Monoclinic IrRhCo4Cu2 from first principles

This crystal was modelled from IrCo2Cu (C2/m; itself made from Co by substitution) by making a 1 + 1 superlattice of Ir and Rh (100) planes ({0001} on the underlying hexagonal axes).

How was it computed?
We optimised the atoms and lattice with plane-wave PBEsol, keeping the symmetry. For comparison we relaxed it with the machine-learned potential PET-OMat-S.

Computing times, on virtual CPUs of a shared Intel Xeon (Granite Rapids) server
Method | k-points | One run
PBEsol | 15×9×5 | 71 s on 12 CPUs
PET-OMat-S | n/a | under 1 s on 1 CPU
One run is the wall time to compute the 8-atom cell from scratch, at fixed geometry with those k-points, plus any analysis of its bands, orbitals and charges, which differs between methods.

The density of states is a broadened average over interpolated bands, and can be 20% or more from the value at the Fermi level itself. Bulk IrRhCo4Cu2 (1 + 1 superlattice) was computed with parallel spins. At its relaxed geometry under PBEsol, the lower of two antiparallel starts ends within 15 meV per magnetic atom, so the true order is left open.

Where are the atoms?
The crystal is monoclinic (P2/m). Its primitive cell in extended XYZ format, in Å:
8
Lattice="2.5856 0 0 0 4.3481 -0.0017 0 1.5923 8.3278" pbc="T T T"
Co 1.293 3.656 2.087
Co 0 4.462 6.258
Co 0 1.478 2.068
Co 1.293 2.284 6.239
Cu 0 0 0
Cu 1.293 0.796 4.164
Rh 1.293 2.174 -0.001
Ir 0 2.97 4.163

What does the calculation predict?
Formation energy (eV/atom): PBEsol gives 0.147, PET-OMat-S gives 0.127
Spin moment per atom (μB): PBEsol gives 0.97
Volume per atom (Å³): PBEsol gives 11.70, PET-OMat-S gives 12.17
Bulk modulus (GPa): PET-OMat-S gives 167
Density of states within 0.4 eV of E_F (states/eV per atom): PBEsol gives 1.25

It has no band gap in PBEsol, and the states at the Fermi level are mainly Co d.

What is known of its stability?
At 0 K, PET-OMat-S finds no imaginary vibration in a supercell of 64 atoms. In PBEsol it is unstable against its elements.